Relaxed structures: PbCdSe2

In PbCdSe2, every Cd atom was replaced by Mg or Hg. Each began in the structure of PbCdSe2, and the atoms and the lattice relaxed within its symmetry.

PbCdSe2 (Amm2), unstable to distortion according to a learned potential, relaxed in rev-vdW-DF2 (VASP):
{"group": "Amm2", "cell": {"a": 4.317, "b": 4.089, "c": 12.055}, "sites": [["Cd", "2a", 0, 0, 0.3569], ["Pb", "2b", 0.5, 0, 0.6293], ["Se", "2a", 0, 0, 0.1359], ["Se", "2b", 0.5, 0, 0.8779]]}

PbMgSe2 (Amm2), unstable to distortion according to a learned potential, relaxed in rev-vdW-DF2 (VASP):
{"group": "Amm2", "cell": {"a": 4.222, "b": 4.067, "c": 12.238}, "sites": [["Mg", "2a", 0, 0, 0.3532], ["Pb", "2b", 0.5, 0, 0.6288], ["Se", "2a", 0, 0, 0.1451], ["Se", "2b", 0.5, 0, 0.873]]}

PbHgSe2 (Amm2), unstable to distortion according to a learned potential, relaxed in rev-vdW-DF2 (VASP):
{"group": "Amm2", "cell": {"a": 4.379, "b": 4.048, "c": 11.928}, "sites": [["Hg", "2a", 0, 0, 0.3579], ["Pb", "2b", 0.5, 0, 0.6312], ["Se", "2a", 0, 0, 0.1277], ["Se", "2b", 0.5, 0, 0.8831]]}

PbMgSe2 (Amm2), held on the lattice of PbCdSe2, relaxed in r2SCAN+rVV10 (VASP):
{"group": "Amm2", "cell": {"a": 4.271, "b": 4.084, "c": 12.125}, "sites": [["Mg", "2a", 0, 0, 0.3522], ["Pb", "2b", 0.5, 0, 0.6314], ["Se", "2a", 0, 0, 0.1441], ["Se", "2b", 0.5, 0, 0.8723]]}

PbMgSe2 (Amm2), held on the lattice of PbCdSe2, relaxed in rev-vdW-DF2 (VASP):
{"group": "Amm2", "cell": {"a": 4.316, "b": 4.093, "c": 12.056}, "sites": [["Mg", "2a", 0, 0, 0.3538], ["Pb", "2b", 0.5, 0, 0.6297], ["Se", "2a", 0, 0, 0.1425], ["Se", "2b", 0.5, 0, 0.874]]}
